Os8AlGa (P4/n)

Os8AlGa was derived from Fe4Al (I4/m) by replacing Fe by Os, then making a 2 + 2 superlattice of Al and Ga (001) planes.

How was it computed?
VASP relaxed the cell in r2SCAN, with PBE PAW potentials (Al, Ga_d, Os), a 450 eV cutoff, Gaussian smearing of 0.1 eV. A copy was also relaxed with the machine-learned potential PET-MAD-S 1.6 and optPBE-vdW (VASP).

Computing times, on virtual CPUs of a shared Intel Xeon server
Method | k-points | One run
r2SCAN (VASP) | 5×5×4 | not given
r2SCAN (GPAW) | 5×5×4 | 5.9 min on 8 CPUs
optPBE-vdW (VASP) | 5×5×4 | not given
PET-MAD-S 1.6 | n/a | under 1 s on 1 CPU
One run is the wall time to compute the 20-atom cell from scratch, at fixed geometry with those k-points, plus any analysis of its bands, orbitals and charges, which differs between methods.

optPBE-vdW is a nonlocal van der Waals functional whose exchange was fitted to molecular dimers. The density of states is a broadened average over interpolated bands, and can be 20% or more from the value at the Fermi level itself. The k-mesh alone can make changes of about 3% in the density of states, so its trend here is hardly resolved.

Where are the atoms?
{"space_group": "P4/n (No. 85, origin choice 1)", "abc_angstrom": [6.071, 6.071, 7.66], "angles": [90, 90, 90], "sites": [["Ga", "2c", 0, 0.5, 0.1253], ["Al", "2c", 0.5, 0, 0.3753], ["Os", "8g", 0.3989, 0.3041, 0.1256], ["Os", "8g", 0.1013, 0.1942, 0.3755]]}

What does the calculation predict?
Property | r2SCAN | PET-MAD-S 1.6 | optPBE-vdW
Formation energy (eV/atom) | 0.141 | 0.135 | 0.143
Volume per atom (Å³) | 14.11 | 14.03 | 14.55
Bulk modulus (GPa) | n/a | 321 | n/a
Density of states within 0.4 eV of E_F (states/eV per atom) | 0.92 | n/a | 1.01

It has no band gap in r2SCAN, and the states at the Fermi level are mainly Os d.

What is known of its stability?
At 0 K, PET-MAD-S 1.6 finds no imaginary vibration in a supercell of 80 atoms. In r2SCAN it is unstable against its elements.